Relaxed structures: Co3Ni5

In Co3Ni5, every Ni atom was replaced by Fe, Cu, Pd or Pt. Each began in the structure of Co3Ni5, and the atoms and the lattice relaxed within its symmetry.

Co3Ni5 (Pmm2), spin-polarized, relaxed in PBEsol:
{"group": "Pmm2", "cell": {"a": 2.449, "b": 3.98, "c": 8.531}, "sites": [["Co", "1a", 0, 0, 0.9993], ["Co", "1b", 0, 0.5, 0.1624], ["Co", "1c", 0.5, 0, 0.2475], ["Ni", "1a", 0, 0, 0.4965], ["Ni", "1b", 0, 0.5, 0.6629], ["Ni", "1c", 0.5, 0, 0.7485], ["Ni", "1d", 0.5, 0.5, 0.4127], ["Ni", "1d", 0.5, 0.5, 0.9142]]}

Co3Ni5 (Pmm2), spin-polarized, relaxed in HSE06:
{"group": "Pmm2", "cell": {"a": 2.465, "b": 4.072, "c": 9.253}, "sites": [["Co", "1a", 0, 0, 0.0095], ["Co", "1b", 0, 0.5, 0.155], ["Co", "1c", 0.5, 0, 0.2605], ["Ni", "1a", 0, 0, 0.5023], ["Ni", "1b", 0, 0.5, 0.6563], ["Ni", "1c", 0.5, 0, 0.7503], ["Ni", "1d", 0.5, 0.5, 0.4129], ["Ni", "1d", 0.5, 0.5, 0.8973]]}

Co3Fe5 (Pmm2), spin-polarized, relaxed in r2SCAN:
{"group": "Pmm2", "cell": {"a": 2.45, "b": 4.282, "c": 8.89}, "sites": [["Co", "1a", 0, 0, 0.0168], ["Co", "1b", 0, 0.5, 0.1493], ["Co", "1c", 0.5, 0, 0.2571], ["Fe", "1a", 0, 0, 0.5073], ["Fe", "1b", 0, 0.5, 0.6487], ["Fe", "1c", 0.5, 0, 0.7662], ["Fe", "1d", 0.5, 0.5, 0.3918], ["Fe", "1d", 0.5, 0.5, 0.9068]]}

Co3Fe5 (Pmm2), spin-polarized, relaxed in PBEsol (doubtful):
{"group": "Pmm2", "cell": {"a": 2.432, "b": 3.895, "c": 8.489}, "sites": [["Co", "1a", 0, 0, 0.9971], ["Co", "1b", 0, 0.5, 0.1636], ["Co", "1c", 0.5, 0, 0.2483], ["Fe", "1a", 0, 0, 0.5008], ["Fe", "1b", 0, 0.5, 0.6622], ["Fe", "1c", 0.5, 0, 0.7464], ["Fe", "1d", 0.5, 0.5, 0.4139], ["Fe", "1d", 0.5, 0.5, 0.9116]]}

Co3Fe5 (Pmm2), spin-polarized, relaxed in HSE06:
{"group": "Pmm2", "cell": {"a": 2.495, "b": 4.411, "c": 9.037}, "sites": [["Co", "1a", 0, 0, 0.0193], ["Co", "1b", 0, 0.5, 0.1438], ["Co", "1c", 0.5, 0, 0.2693], ["Fe", "1a", 0, 0, 0.5051], ["Fe", "1b", 0, 0.5, 0.6501], ["Fe", "1c", 0.5, 0, 0.7653], ["Fe", "1d", 0.5, 0.5, 0.3911], ["Fe", "1d", 0.5, 0.5, 0.8999]]}

Co3Cu5 (Pmm2), spin-polarized, relaxed in PBEsol:
{"group": "Pmm2", "cell": {"a": 2.475, "b": 4.064, "c": 8.73}, "sites": [["Co", "1a", 0, 0, 0.0067], ["Co", "1b", 0, 0.5, 0.1626], ["Co", "1c", 0.5, 0, 0.2405], ["Cu", "1a", 0, 0, 0.4959], ["Cu", "1b", 0, 0.5, 0.6622], ["Cu", "1c", 0.5, 0, 0.7516], ["Cu", "1d", 0.5, 0.5, 0.4098], ["Cu", "1d", 0.5, 0.5, 0.9148]]}

Co3Cu5 (Pmm2), spin-polarized, relaxed in HSE06:
{"group": "Pmm2", "cell": {"a": 2.551, "b": 4.189, "c": 9.065}, "sites": [["Co", "1a", 0, 0, 0.0096], ["Co", "1b", 0, 0.5, 0.1567], ["Co", "1c", 0.5, 0, 0.246], ["Cu", "1a", 0, 0, 0.5012], ["Cu", "1b", 0, 0.5, 0.6611], ["Cu", "1c", 0.5, 0, 0.7498], ["Cu", "1d", 0.5, 0.5, 0.4132], ["Cu", "1d", 0.5, 0.5, 0.9063]]}

Co3Pd5 (Pmm2), spin-polarized, relaxed in PBEsol:
{"group": "Pmm2", "cell": {"a": 2.667, "b": 4.306, "c": 9.215}, "sites": [["Co", "1a", 0, 0, 0.0164], ["Co", "1b", 0, 0.5, 0.1612], ["Co", "1c", 0.5, 0, 0.2334], ["Pd", "1a", 0, 0, 0.4869], ["Pd", "1b", 0, 0.5, 0.6603], ["Pd", "1c", 0.5, 0, 0.7623], ["Pd", "1d", 0.5, 0.5, 0.3933], ["Pd", "1d", 0.5, 0.5, 0.9302]]}

Co3Pt5 (Pmm2), spin-polarized, relaxed in PBEsol:
{"group": "Pmm2", "cell": {"a": 2.693, "b": 4.338, "c": 9.331}, "sites": [["Co", "1a", 0, 0, 0.0158], ["Co", "1b", 0, 0.5, 0.1608], ["Co", "1c", 0.5, 0, 0.2339], ["Pt", "1a", 0, 0, 0.4857], ["Pt", "1b", 0, 0.5, 0.6601], ["Pt", "1c", 0.5, 0, 0.7642], ["Pt", "1d", 0.5, 0.5, 0.3896], ["Pt", "1d", 0.5, 0.5, 0.9339]]}

Co3Pt5 (Pmm2), held on the lattice of Co3Ni5, spin-polarized, relaxed in r2SCAN:
{"group": "Pmm2", "cell": {"a": 2.459, "b": 3.996, "c": 8.607}, "sites": [["Co", "1a", 0, 0, 0.0177], ["Co", "1b", 0, 0.5, 0.161], ["Co", "1c", 0.5, 0, 0.2317], ["Pt", "1a", 0, 0, 0.4862], ["Pt", "1b", 0, 0.5, 0.6591], ["Pt", "1c", 0.5, 0, 0.7661], ["Pt", "1d", 0.5, 0.5, 0.3877], ["Pt", "1d", 0.5, 0.5, 0.9345]]}

Co3Pt5 (Pmm2), held on the lattice of Co3Ni5, spin-polarized, relaxed in PBEsol:
{"group": "Pmm2", "cell": {"a": 2.449, "b": 3.98, "c": 8.531}, "sites": [["Co", "1a", 0, 0, 0.0169], ["Co", "1b", 0, 0.5, 0.1616], ["Co", "1c", 0.5, 0, 0.2309], ["Pt", "1a", 0, 0, 0.4857], ["Pt", "1b", 0, 0.5, 0.6594], ["Pt", "1c", 0.5, 0, 0.7664], ["Pt", "1d", 0.5, 0.5, 0.3879], ["Pt", "1d", 0.5, 0.5, 0.9352]]}

Co3Pt5 (Pmm2), held on the lattice of Co3Ni5, spin-polarized, relaxed in HSE06:
{"group": "Pmm2", "cell": {"a": 2.516, "b": 4.116, "c": 8.831}, "sites": [["Co", "1a", 0, 0, 0.0182], ["Co", "1b", 0, 0.5, 0.16], ["Co", "1c", 0.5, 0, 0.2359], ["Pt", "1a", 0, 0, 0.4856], ["Pt", "1b", 0, 0.5, 0.6592], ["Pt", "1c", 0.5, 0, 0.7636], ["Pt", "1d", 0.5, 0.5, 0.3912], ["Pt", "1d", 0.5, 0.5, 0.9303]]}
